Relaxed structures: GdAgOSe

In GdAgOSe, every Se atom was replaced by S or Te. Each began in the structure of GdAgOSe, and the atoms and the lattice relaxed within its symmetry.

GdAgOS (P4/nmm), spin-polarized, unstable to distortion according to a learned potential, relaxed in r2SCAN:
{"group": "P4/nmm", "origin": 2, "cell": {"a": 3.925, "c": 9.058}, "sites": [["Ag", "2a", 0.25, 0.75, 0], ["Gd", "2c", 0.25, 0.25, 0.6269], ["O", "2b", 0.25, 0.75, 0.5], ["S", "2c", 0.25, 0.25, 0.2031]]}

GdAgOS (P4/nmm), spin-polarized, unstable to distortion according to a learned potential, relaxed in HSE06:
{"group": "P4/nmm", "origin": 2, "cell": {"a": 3.939, "c": 9.035}, "sites": [["Ag", "2a", 0.25, 0.75, 0], ["Gd", "2c", 0.25, 0.25, 0.6257], ["O", "2b", 0.25, 0.75, 0.5], ["S", "2c", 0.25, 0.25, 0.2013]]}

GdAgOTe (P4/nmm), spin-polarized, relaxed in r2SCAN:
{"group": "P4/nmm", "origin": 2, "cell": {"a": 4.079, "c": 10.004}, "sites": [["Ag", "2a", 0.25, 0.75, 0], ["Gd", "2c", 0.25, 0.25, 0.6084], ["O", "2b", 0.25, 0.75, 0.5], ["Te", "2c", 0.25, 0.25, 0.2075]]}

GdAgOTe (P4/nmm), spin-polarized, relaxed in HSE06:
{"group": "P4/nmm", "origin": 2, "cell": {"a": 4.089, "c": 9.974}, "sites": [["Ag", "2a", 0.25, 0.75, 0], ["Gd", "2c", 0.25, 0.25, 0.6077], ["O", "2b", 0.25, 0.75, 0.5], ["Te", "2c", 0.25, 0.25, 0.2066]]}

GdAgOS (P4/nmm), held on the lattice of GdAgOSe, spin-polarized, relaxed in PBEsol:
{"group": "P4/nmm", "origin": 2, "cell": {"a": 3.945, "c": 9.186}, "sites": [["Ag", "2a", 0.25, 0.75, 0], ["Gd", "2c", 0.25, 0.25, 0.6247], ["O", "2b", 0.25, 0.75, 0.5], ["S", "2c", 0.25, 0.25, 0.2001]]}

GdAgOS (P4/nmm), held on the lattice of GdAgOSe, spin-polarized, relaxed in r2SCAN:
{"group": "P4/nmm", "origin": 2, "cell": {"a": 3.977, "c": 9.422}, "sites": [["Ag", "2a", 0.25, 0.75, 0], ["Gd", "2c", 0.25, 0.25, 0.6219], ["O", "2b", 0.25, 0.75, 0.5], ["S", "2c", 0.25, 0.25, 0.2009]]}

GdAgOS (P4/nmm), held on the lattice of GdAgOSe, spin-polarized, relaxed in HSE06:
{"group": "P4/nmm", "origin": 2, "cell": {"a": 3.992, "c": 9.396}, "sites": [["Ag", "2a", 0.25, 0.75, 0], ["Gd", "2c", 0.25, 0.25, 0.6208], ["O", "2b", 0.25, 0.75, 0.5], ["S", "2c", 0.25, 0.25, 0.199]]}
